Crystal record: Al5NAsP2Sb (Cm)

This crystal was derived from Al5NAs3Sb (Cm; itself made from AlAs by substitution) by replacing 66.7% of the As by P in an ordered pattern.

How was it computed?
We optimised the atoms and lattice with plane-wave r2SCAN in our DFT code, keeping the symmetry. We then ran mTASK (VASP) on the result. For comparison we relaxed it with PBEsol (our DFT code) and the machine-learned potential SevenNet-l3i5.

Computing times, on virtual CPUs of a shared AMD EPYC server
Method | k-points | One run
r2SCAN (our DFT code) | 9×7×9 | 3.4 min on 1 CPU
PBEsol (our DFT code) | 9×7×9 | 2 min on 1 CPU
mTASK (VASP) | 9×7×9 | not given
HSE06 (our DFT code) | 9×7×9 | 87 s on 12 CPUs
SevenNet-l3i5 | n/a | under 1 s on 1 CPU
One run is the wall time to compute the 10-atom cell from scratch, at fixed geometry with those k-points, plus any analysis of its bands, orbitals and charges, which differs between methods.

Spin-orbit coupling is left out of the properties listed below, though the crystal holds Sb. The formation energy's elemental references include orthorhombic P. mTASK is a more strongly nonlocal form of the meta-GGA TASK, made for the gaps of low-dimensional materials.

Where are the atoms?
The crystal is monoclinic (Cm). Its primitive cell in extended XYZ format, in Å:
10
Lattice="0 3.8239 0 -1.4512 0 5.1623 10.0415 -1.912 0.0696" pbc="T T T"
N 6.976 1.912 3.426
Al 8.331 1.912 4.776
Al 5.238 1.912 4.235
Al 1.294 1.912 3.156
Al 7.163 0 2.483
Al 3.757 0 0.952
As 3.582 1.912 2.412
P 6.061 0 0.357
P 0.69 0 4.378
Sb 9.538 0 1.345

What does the calculation predict?
Property | r2SCAN | PBEsol | SevenNet-l3i5 | mTASK
Band gap (eV) | 0.00 | 0.00 | n/a | 0.22
Formation energy (eV/atom) | −0.585 | −0.451 | −0.474 | n/a
Volume per atom (Å³) | 19.86 | 19.67 | 20.13 | n/a
Bulk modulus (GPa) | n/a | n/a | 74 | n/a

It has no band gap in r2SCAN. It has none in HSE06 either.

What is known of its stability?
At 0 K, r2SCAN finds no imaginary vibration at the zone centre. Its r2SCAN energy of mixing from Al5NAs3Sb and Al5NP3Sb in the Cm structure is +5 meV/atom.